Relaxed structures: C18H14O2Se2

Hydrostatic pressure was applied to C18H14O2Se2. The atoms and the lattice relaxed at each pressure.

C18H14O2Se2 (P-1), at 1 GPa, relaxed in r2SCAN+D3(BJ) (our DFT code):
{"group": "P-1", "cell": {"a": 3.735, "b": 9.882, "c": 10.482, "alpha": 112.51, "beta": 91.82, "gamma": 93.06}, "sites": [["C", "2i", 0.0221, 0.424, 0.473], ["C", "2i", 0.048, 0.8236, 0.7085], ["C", "2i", 0.079, 0.907, 0.2495], ["C", "2i", 0.0942, 0.6713, 0.6566], ["C", "2i", 0.0996, 0.0735, 0.8598], ["C", "2i", 0.1679, 0.9287, 0.8368], ["C", "2i", 0.1876, 0.6418, 0.1589], ["C", "2i", 0.2037, 0.7788, 0.26], ["C", "2i", 0.3454, 0.5282, 0.1902], ["H", "2i", 0.0691, 0.6186, 0.0566], ["H", "2i", 0.1608, 0.3815, 0.5411], ["H", "2i", 0.1814, 0.1663, 0.9545], ["H", "2i", 0.2346, 0.6328, 0.7273], ["H", "2i", 0.3102, 0.897, 0.9114], ["H", "2i", 0.3326, 0.7923, 0.3591], ["H", "2i", 0.4533, 0.5646, 0.299], ["O", "2i", 0.3688, 0.4007, 0.1103], ["Se", "2i", 0.1706, 0.0875, 0.399]]}

C18H14O2Se2 (P-1), at 1 GPa, relaxed in rVV10 (our DFT code):
{"group": "P-1", "cell": {"a": 3.752, "b": 9.968, "c": 10.469, "alpha": 112.78, "beta": 92.24, "gamma": 92.96}, "sites": [["C", "2i", 0.0215, 0.4241, 0.4727], ["C", "2i", 0.0519, 0.8243, 0.7097], ["C", "2i", 0.0799, 0.906, 0.2482], ["C", "2i", 0.0978, 0.6723, 0.6581], ["C", "2i", 0.1003, 0.075, 0.8621], ["C", "2i", 0.1709, 0.9307, 0.8391], ["C", "2i", 0.1936, 0.6414, 0.1578], ["C", "2i", 0.2061, 0.7788, 0.2596], ["C", "2i", 0.349, 0.5286, 0.1905], ["H", "2i", 0.0775, 0.6175, 0.0537], ["H", "2i", 0.1635, 0.3823, 0.5415], ["H", "2i", 0.1823, 0.168, 0.9582], ["H", "2i", 0.2406, 0.635, 0.73], ["H", "2i", 0.3138, 0.9003, 0.9154], ["H", "2i", 0.3327, 0.7933, 0.3606], ["H", "2i", 0.4563, 0.5654, 0.3009], ["O", "2i", 0.3714, 0.3999, 0.1101], ["Se", "2i", 0.1704, 0.0882, 0.4012]]}

C18H14O2Se2 (P-1), at 1 GPa, relaxed in BEEF-vdW (VASP):
{"group": "P-1", "cell": {"a": 3.94, "b": 10.162, "c": 10.963, "alpha": 113.96, "beta": 92.79, "gamma": 91.02}, "sites": [["C", "2i", 0.0219, 0.4247, 0.4742], ["C", "2i", 0.0433, 0.8224, 0.7036], ["C", "2i", 0.0837, 0.069, 0.8556], ["C", "2i", 0.0874, 0.6713, 0.6519], ["C", "2i", 0.0884, 0.9097, 0.2485], ["C", "2i", 0.1542, 0.9255, 0.8296], ["C", "2i", 0.1989, 0.6462, 0.159], ["C", "2i", 0.2092, 0.7825, 0.2574], ["C", "2i", 0.3435, 0.5332, 0.1898], ["H", "2i", 0.091, 0.6218, 0.0593], ["H", "2i", 0.1535, 0.3844, 0.5407], ["H", "2i", 0.1603, 0.1585, 0.9492], ["H", "2i", 0.2193, 0.6337, 0.7202], ["H", "2i", 0.2901, 0.8939, 0.9011], ["H", "2i", 0.3274, 0.7966, 0.3538], ["H", "2i", 0.4464, 0.5693, 0.2949], ["O", "2i", 0.3601, 0.405, 0.1119], ["Se", "2i", 0.1717, 0.0878, 0.3981]]}

C18H14O2Se2 (P-1), at 2 GPa, relaxed in r2SCAN+D3(BJ) (our DFT code):
{"group": "P-1", "cell": {"a": 3.658, "b": 9.747, "c": 10.295, "alpha": 111.46, "beta": 91.6, "gamma": 94.36}, "sites": [["C", "2i", 0.0219, 0.4238, 0.4725], ["C", "2i", 0.0492, 0.823, 0.7112], ["C", "2i", 0.0733, 0.9064, 0.2493], ["C", "2i", 0.096, 0.6703, 0.659], ["C", "2i", 0.1079, 0.074, 0.862], ["C", "2i", 0.1739, 0.9283, 0.8404], ["C", "2i", 0.1842, 0.641, 0.1584], ["C", "2i", 0.1996, 0.7776, 0.2608], ["C", "2i", 0.3477, 0.5272, 0.19], ["H", "2i", 0.0639, 0.619, 0.0548], ["H", "2i", 0.162, 0.3798, 0.5412], ["H", "2i", 0.1933, 0.1675, 0.957], ["H", "2i", 0.2387, 0.6311, 0.7307], ["H", "2i", 0.319, 0.8961, 0.9161], ["H", "2i", 0.3307, 0.7904, 0.3611], ["H", "2i", 0.456, 0.5627, 0.3003], ["O", "2i", 0.3754, 0.4001, 0.1092], ["Se", "2i", 0.1699, 0.0876, 0.3991]]}

C18H14O2Se2 (P-1), at 2 GPa, relaxed in rVV10 (our DFT code):
{"group": "P-1", "cell": {"a": 3.677, "b": 9.85, "c": 10.299, "alpha": 111.89, "beta": 91.89, "gamma": 94.19}, "sites": [["C", "2i", 0.0213, 0.4239, 0.4722], ["C", "2i", 0.0529, 0.8238, 0.7121], ["C", "2i", 0.0744, 0.9056, 0.248], ["C", "2i", 0.099, 0.6715, 0.6603], ["C", "2i", 0.1082, 0.0755, 0.8641], ["C", "2i", 0.1764, 0.9305, 0.8422], ["C", "2i", 0.1909, 0.6408, 0.1573], ["C", "2i", 0.2024, 0.778, 0.2602], ["C", "2i", 0.3512, 0.528, 0.1904], ["H", "2i", 0.0733, 0.6179, 0.0521], ["H", "2i", 0.1636, 0.3808, 0.5416], ["H", "2i", 0.1934, 0.1693, 0.9603], ["H", "2i", 0.2431, 0.6335, 0.7332], ["H", "2i", 0.3217, 0.8997, 0.9194], ["H", "2i", 0.331, 0.7919, 0.3624], ["H", "2i", 0.4592, 0.5643, 0.302], ["O", "2i", 0.3769, 0.3995, 0.1091], ["Se", "2i", 0.1694, 0.0885, 0.4013]]}

C18H14O2Se2 (P-1), at 2 GPa, relaxed in BEEF-vdW (VASP):
{"group": "P-1", "cell": {"a": 3.816, "b": 10.032, "c": 10.701, "alpha": 113.03, "beta": 92.28, "gamma": 92.24}, "sites": [["C", "2i", 0.0216, 0.4244, 0.4737], ["C", "2i", 0.0477, 0.8225, 0.706], ["C", "2i", 0.0824, 0.9089, 0.2485], ["C", "2i", 0.0923, 0.6711, 0.6543], ["C", "2i", 0.0941, 0.0701, 0.8582], ["C", "2i", 0.1639, 0.9262, 0.8334], ["C", "2i", 0.1951, 0.6452, 0.1588], ["C", "2i", 0.2065, 0.7815, 0.2585], ["C", "2i", 0.3457, 0.5322, 0.1907], ["H", "2i", 0.0831, 0.6215, 0.0576], ["H", "2i", 0.1569, 0.3831, 0.5411], ["H", "2i", 0.1738, 0.1606, 0.9525], ["H", "2i", 0.2282, 0.6332, 0.724], ["H", "2i", 0.3034, 0.8943, 0.9064], ["H", "2i", 0.329, 0.7954, 0.3566], ["H", "2i", 0.4513, 0.5683, 0.2975], ["O", "2i", 0.3647, 0.4038, 0.1121], ["Se", "2i", 0.1704, 0.0878, 0.3991]]}

C18H14O2Se2 (P-1), at 4 GPa, relaxed in r2SCAN+D3(BJ) (our DFT code):
{"group": "P-1", "cell": {"a": 3.551, "b": 9.593, "c": 10.05, "alpha": 110.36, "beta": 91.07, "gamma": 95.91}, "sites": [["C", "2i", 0.0224, 0.4235, 0.4718], ["C", "2i", 0.0497, 0.8225, 0.7144], ["C", "2i", 0.0668, 0.9055, 0.2497], ["C", "2i", 0.0983, 0.6694, 0.6619], ["C", "2i", 0.1174, 0.0753, 0.8646], ["C", "2i", 0.1799, 0.6397, 0.1579], ["C", "2i", 0.1805, 0.9286, 0.8448], ["C", "2i", 0.1955, 0.7761, 0.2622], ["C", "2i", 0.3508, 0.5259, 0.1898], ["H", "2i", 0.0562, 0.6192, 0.0529], ["H", "2i", 0.166, 0.3782, 0.5412], ["H", "2i", 0.2069, 0.1702, 0.96], ["H", "2i", 0.2454, 0.6299, 0.7349], ["H", "2i", 0.3293, 0.8961, 0.922], ["H", "2i", 0.3302, 0.7882, 0.3642], ["H", "2i", 0.4614, 0.5607, 0.3018], ["O", "2i", 0.3825, 0.399, 0.1075], ["Se", "2i", 0.1691, 0.0881, 0.3999]]}

C18H14O2Se2 (P-1), at 4 GPa, relaxed in rVV10 (our DFT code):
{"group": "P-1", "cell": {"a": 3.575, "b": 9.676, "c": 10.079, "alpha": 110.58, "beta": 91.42, "gamma": 96.13}, "sites": [["C", "2i", 0.0219, 0.4237, 0.4715], ["C", "2i", 0.052, 0.8228, 0.7153], ["C", "2i", 0.0679, 0.905, 0.2483], ["C", "2i", 0.0998, 0.6701, 0.6631], ["C", "2i", 0.1176, 0.0761, 0.8663], ["C", "2i", 0.1819, 0.93, 0.8463], ["C", "2i", 0.1859, 0.6402, 0.1569], ["C", "2i", 0.1977, 0.7768, 0.2615], ["C", "2i", 0.3533, 0.5272, 0.1901], ["H", "2i", 0.065, 0.619, 0.0505], ["H", "2i", 0.1668, 0.3792, 0.5416], ["H", "2i", 0.2076, 0.1711, 0.9628], ["H", "2i", 0.2478, 0.6317, 0.7371], ["H", "2i", 0.3294, 0.7898, 0.365], ["H", "2i", 0.3306, 0.8985, 0.9247], ["H", "2i", 0.464, 0.5625, 0.303], ["O", "2i", 0.3819, 0.399, 0.1076], ["Se", "2i", 0.1696, 0.0891, 0.4017]]}

C18H14O2Se2 (P-1), at 4 GPa, relaxed in BEEF-vdW (VASP):
{"group": "P-1", "cell": {"a": 3.657, "b": 9.813, "c": 10.384, "alpha": 111.48, "beta": 91.96, "gamma": 94.75}, "sites": [["C", "2i", 0.0211, 0.424, 0.473], ["C", "2i", 0.0498, 0.8222, 0.71], ["C", "2i", 0.0746, 0.9079, 0.2488], ["C", "2i", 0.0956, 0.6703, 0.6583], ["C", "2i", 0.1064, 0.072, 0.862], ["C", "2i", 0.1729, 0.927, 0.8395], ["C", "2i", 0.1919, 0.6442, 0.1583], ["C", "2i", 0.2018, 0.78, 0.2605], ["C", "2i", 0.3498, 0.5311, 0.1915], ["H", "2i", 0.078, 0.6221, 0.0547], ["H", "2i", 0.1582, 0.3809, 0.542], ["H", "2i", 0.1912, 0.1641, 0.9571], ["H", "2i", 0.2354, 0.632, 0.7302], ["H", "2i", 0.3162, 0.8949, 0.9149], ["H", "2i", 0.3272, 0.7931, 0.3611], ["H", "2i", 0.455, 0.5662, 0.3011], ["O", "2i", 0.3746, 0.403, 0.1113], ["Se", "2i", 0.1697, 0.0884, 0.4005]]}
